Relaxed structures: In4S2Se3Te

In In4S2Se3Te, every In atom was replaced by Al, Ga or Sb. Each began in the structure of In4S2Se3Te, and the atoms and the lattice relaxed within its symmetry.

In4S2Se3Te (Pm), relaxed in rev-vdW-DF2 (VASP):
{"group": "Pm", "cell": {"a": 7.011, "b": 3.96, "c": 9.673, "beta": 91.5}, "sites": [["In", "1a", 0.3427, 0, 0.1897], ["In", "1a", 0.6924, 0, 0.7584], ["In", "1b", 0.1908, 0.5, 0.8203], ["In", "1b", 0.845, 0.5, 0.2275], ["S", "1b", 0.1802, 0.5, 0.3251], ["S", "1b", 0.4401, 0.5, 0.0172], ["Se", "1a", 0.3416, 0, 0.6685], ["Se", "1a", 0.6589, 0, 0.3519], ["Se", "1b", 0.8787, 0.5, 0.6409], ["Te", "1a", 0.9296, 0, 0.0005]]}

Al4S2Se3Te (Pm), relaxed in r2SCAN+D3(BJ) (VASP):
{"group": "Pm", "cell": {"a": 6.456, "b": 3.652, "c": 9.511, "beta": 92.46}, "sites": [["Al", "1a", 0.3312, 0, 0.1878], ["Al", "1a", 0.7131, 0, 0.7564], ["Al", "1b", 0.2049, 0.5, 0.8309], ["Al", "1b", 0.8406, 0.5, 0.213], ["S", "1b", 0.1671, 0.5, 0.3098], ["S", "1b", 0.4191, 0.5, 0.0289], ["Se", "1a", 0.3544, 0, 0.695], ["Se", "1a", 0.66, 0, 0.3279], ["Se", "1b", 0.8892, 0.5, 0.6538], ["Te", "1a", 0.9205, 0, 0.9967]]}

Ga4S2Se3Te (Pm), unstable to distortion according to a learned potential, relaxed in r2SCAN+D3(BJ) (VASP):
{"group": "Pm", "cell": {"a": 6.531, "b": 3.639, "c": 9.608, "beta": 91.71}, "sites": [["Ga", "1a", 0.3409, 0, 0.1891], ["Ga", "1a", 0.7091, 0, 0.752], ["Ga", "1b", 0.2008, 0.5, 0.8342], ["Ga", "1b", 0.8418, 0.5, 0.2185], ["S", "1b", 0.1677, 0.5, 0.3129], ["S", "1b", 0.4271, 0.5, 0.0282], ["Se", "1a", 0.352, 0, 0.6942], ["Se", "1a", 0.6587, 0, 0.3346], ["Se", "1b", 0.8848, 0.5, 0.6457], ["Te", "1a", 0.9169, 0, 0.9906]]}

Sb4S2Se3Te (Pm), relaxed in rev-vdW-DF2 (VASP):
{"group": "Pm", "cell": {"a": 6.943, "b": 4.042, "c": 9.893, "beta": 90.86}, "sites": [["S", "1b", 0.1802, 0.5, 0.3296], ["S", "1b", 0.5, 0.5, 0.0062], ["Sb", "1a", 0.3507, 0, 0.1898], ["Sb", "1a", 0.6444, 0, 0.8162], ["Sb", "1b", 0.1676, 0.5, 0.7933], ["Sb", "1b", 0.8385, 0.5, 0.2078], ["Se", "1a", 0.3231, 0, 0.6317], ["Se", "1a", 0.6797, 0, 0.3681], ["Se", "1b", 0.815, 0.5, 0.6578], ["Te", "1a", 0.0009, 0, 0.9995]]}

Sb4S2Se3Te (Pm), relaxed in r2SCAN+D3(BJ) (VASP):
{"group": "Pm", "cell": {"a": 6.895, "b": 4.015, "c": 9.923, "beta": 90.71}, "sites": [["S", "1b", 0.1796, 0.5, 0.3256], ["S", "1b", 0.5001, 0.5, 0.0066], ["Sb", "1a", 0.3511, 0, 0.1873], ["Sb", "1a", 0.6451, 0, 0.8188], ["Sb", "1b", 0.1662, 0.5, 0.7936], ["Sb", "1b", 0.8405, 0.5, 0.2071], ["Se", "1a", 0.3222, 0, 0.6358], ["Se", "1a", 0.679, 0, 0.3634], ["Se", "1b", 0.8154, 0.5, 0.6625], ["Te", "1a", 0.0007, 0, 0.9994]]}

Sb4S2Se3Te (Pm), held on the lattice of In4S2Se3Te, relaxed in rev-vdW-DF2 (VASP):
{"group": "Pm", "cell": {"a": 7.012, "b": 3.963, "c": 9.67, "beta": 91.54}, "sites": [["S", "1b", 0.1767, 0.5, 0.336], ["S", "1b", 0.5012, 0.5, 0.0071], ["Sb", "1a", 0.3469, 0, 0.1947], ["Sb", "1a", 0.6474, 0, 0.8142], ["Sb", "1b", 0.171, 0.5, 0.7899], ["Sb", "1b", 0.8336, 0.5, 0.2084], ["Se", "1a", 0.3247, 0, 0.6245], ["Se", "1a", 0.678, 0, 0.3739], ["Se", "1b", 0.8189, 0.5, 0.6522], ["Te", "1a", 0.0015, 0, 0.9992]]}

Sb4S2Se3Te (Pm), held on the lattice of In4S2Se3Te, relaxed in r2SCAN+D3(BJ) (VASP):
{"group": "Pm", "cell": {"a": 6.965, "b": 3.943, "c": 9.696, "beta": 92.02}, "sites": [["S", "1b", 0.1812, 0.5, 0.3316], ["S", "1b", 0.5009, 0.5, 0.0071], ["Sb", "1a", 0.3496, 0, 0.192], ["Sb", "1a", 0.6457, 0, 0.8163], ["Sb", "1b", 0.167, 0.5, 0.7903], ["Sb", "1b", 0.8382, 0.5, 0.2083], ["Se", "1a", 0.3189, 0, 0.6286], ["Se", "1a", 0.6832, 0, 0.3696], ["Se", "1b", 0.8141, 0.5, 0.6569], ["Te", "1a", 0.0013, 0, 0.9993]]}
